Relaxed structures: Li7MnAs4

In Li7MnAs4, every Li atom was replaced by Mg or Ag. Each began in the structure of Li7MnAs4, and the atoms and the lattice relaxed within its symmetry.

Li7MnAs4 (P-42m), spin-polarized, unstable to distortion according to a learned potential, relaxed in PBE (VASP):
{"group": "P-42m", "cell": {"a": 6.135, "c": 6.06}, "sites": [["As", "4n", 0.2818, 0.2818, 0.2717], ["Li", "1d", 0.5, 0.5, 0], ["Li", "2e", 0, 0.5, 0], ["Li", "2f", 0, 0.5, 0.5], ["Li", "2g", 0, 0, 0.2786], ["Mn", "1b", 0.5, 0.5, 0.5]]}

Mg7MnAs4 (P-42m), held on the lattice of Li7MnAs4, spin-polarized, relaxed in PBE (VASP):
{"group": "P-42m", "cell": {"a": 6.135, "c": 6.059}, "sites": [["As", "4n", 0.2794, 0.2794, 0.2647], ["Mg", "1d", 0.5, 0.5, 0], ["Mg", "2e", 0, 0.5, 0], ["Mg", "2f", 0, 0.5, 0.5], ["Mg", "2g", 0, 0, 0.2347], ["Mn", "1b", 0.5, 0.5, 0.5]]}
